Orthorhombic NbV2Si from first principles

NbV2Si was built from Nb3Si (Pm-3n) by replacing 66.7% of the Nb by V in an ordered pattern.

Method
Our DFT code relaxed the cell in PBEsol, with our DFT code's soft PAW datasets, plane waves to 420 eV, Gaussian smearing of 0.1 eV. A copy was also relaxed with the hybrid HSE06 (our DFT code), the machine-learned potential MACE-MPA-0 and the hybrid HISS (our DFT code).

Computing times, on virtual CPUs of a shared AMD EPYC server
Method | k-points | One run
PBEsol (our DFT code) | 7×7×7 | 45 s on 1 CPU
r2SCAN (our DFT code) | 7×7×7 | 40 s on 1 CPU
HSE06 (our DFT code) | 6×6×6 | 2.2 min on 4 CPUs
HISS (our DFT code) | 6×6×6 | 1.7 min on 4 CPUs
RPA@r2SCAN (VASP) | n/a | not given
MACE-MPA-0 | n/a | under 1 s on 1 CPU
PBEsol+DMFT (w2dynamics) | 8×8×8 | not given
One run is the wall time to compute the 8-atom cell from scratch, at fixed geometry with those k-points, plus any analysis of its bands, orbitals and charges, which differs between methods. The RPA's time for a cell covers about twenty starts of its program, on the primitive cell and several k-meshes, which count as one run. DMFT's k-points and times are for primitive cells, which can have fewer atoms, and one run covers its bands and all the iterations of its loop.

HSE06 tends to make a metal's bands too wide and its moments too large, so a GGA is often nearer to measurement. HISS tends to make a metal's bands too wide and its moments too large, so a GGA is often nearer to measurement. HISS is a doubly range-separated hybrid on PBE, with exact exchange only at middle range. The density of states is a broadened average over interpolated bands, and can be 20% or more from the value at the Fermi level itself.

Structure
The crystal is orthorhombic (Ama2). Its primitive cell in POSCAR format:
NbV2Si
1.0
4.7854 0 0.0021
0 4.835 0
0.0021 0 4.7854
Si Nb V
2 2 4
Direct
0.9929 0 0.9952
0.5048 0.5 0.5071
0.2577 0 0.5005
0.9995 0.5 0.2423
0.7452 0 0.5004
0.5002 0.75 0.9998
0.5002 0.25 0.9998
0.9996 0.5 0.7548

Properties
Property | Method and value
Formation energy (eV/atom) | PBEsol gives −0.433, HSE06 gives −0.464, MACE-MPA-0 gives −0.393
Volume per atom (Å³) | PBEsol gives 13.84, HSE06 gives 13.92, MACE-MPA-0 gives 14.25, HISS gives 13.93
Bulk modulus (GPa) | PBEsol gives 200, MACE-MPA-0 gives 173
Density of states within 0.4 eV of E_F (states/eV per atom) | PBEsol gives 1.17, HSE06 gives 0.76, HISS gives 0.65
Shear modulus (GPa) | PBEsol gives 67, MACE-MPA-0 gives 90
Debye temperature from elasticity (K) | PBEsol gives 441, MACE-MPA-0 gives 510

It has no band gap in PBEsol, and the states at the Fermi level are mainly V d. It has none in HSE06 or HISS either. Dynamical mean-field theory (PBEsol+DMFT in w2dynamics; U = 3 eV and J = 0.48 eV on Nb d; U = 4.9 eV and J = 0.64 eV on V d) describes the paramagnet at 600 K. Such results depend on U and J. The paramagnet is a Fermi liquid. It has a mass enhancement of 1.3 and no large unscreened d moment.

Stability
At 0 K, PBEsol finds no imaginary vibration at the zone centre, though HSE06 finds it unstable, with imaginary vibration at the zone centre (down to 69i cm⁻¹). Its PBEsol energy of mixing from Nb3Si and V3Si in the Pm-3n structure is +50 meV/atom. The RPA's numerical error is about 5 meV per atom in a crystal with a clear gap and 15 in one without, or at times three times that, so it doesn't resolve smaller differences. In RPA@r2SCAN (VASP), at the PBEsol geometry and so with some strain energy, this crystal's formation energy from the elements is −0.361 eV/atom, and its energy of mixing from Nb3Si and V3Si in the Pm-3n structure is 37.2 meV/atom.